Computed properties of In8Te2Se5S (P3m1)

The starting structure is that of InSe (P6_3/mmc), with 1/4 of the Se replaced by Te and 1/8 of the Se replaced by S in one ordered arrangement.

Structure relaxed by PBE+D3(BJ) in the program GPAW. Also run on that structure: the hybrid HSE06@PBE (GPAW). Relaxed separately: the machine-learned potential PET-MAD-S 1.6+D3(BJ).

Computing times, on virtual CPUs of a shared server
Method | k-points | One run
PBE+D3(BJ) (GPAW) | 7×7×1 | 2.9 min on 8 CPUs
HSE06@PBE (GPAW) | 4×4×1 | 3.3 min on 6 CPUs
PET-MAD-S 1.6+D3(BJ) | n/a | under 1 s on 1 CPU
One run is the wall time to compute the 16-atom cell from scratch, at fixed geometry with those k-points, plus any analysis of its bands, orbitals and charges, which differs between methods.

Spin-orbit coupling is left out of the properties listed below, though the crystal holds Te. The formation energy's elemental references include the S8 molecule.

Property | PBE+D3(BJ) | HSE06@PBE | PET-MAD-S 1.6+D3(BJ)
Band gap (eV) | 0.24 | 0.77 | n/a
Formation energy (eV/atom) | −0.430 | n/a | −0.612
Volume per atom (Å³) | 30.20 | n/a | 30.44
Bulk modulus (GPa) | n/a | n/a | 28

The PBE+D3(BJ) gap is so narrow that the bands may be crossed or inverted.

At 0 K, PET-MAD-S 1.6+D3(BJ) finds no imaginary vibration in a supercell of 64 atoms.

The crystal is trigonal (P3m1). Its primitive cell in POSCAR format:
In8Te2Se5S
1.0
4.0759 0 0
-2.0379 3.5298 0
0 0 33.5814
S Se In Te
1 5 8 2
Direct
0 0 0.206
0.6667 0.3333 0.2926
0 0 0.0539
0.6667 0.3333 0.4503
0.6667 0.3333 0.7965
0 0 0.539
0.6667 0.3333 0.1747
0 0 0.4129
0 0 0.3299
0.6667 0.3333 0.0915
0.6667 0.3333 0.6591
0 0 0.9168
0 0 0.8341
0.6667 0.3333 0.5765
0 0 0.7043
0.6667 0.3333 0.962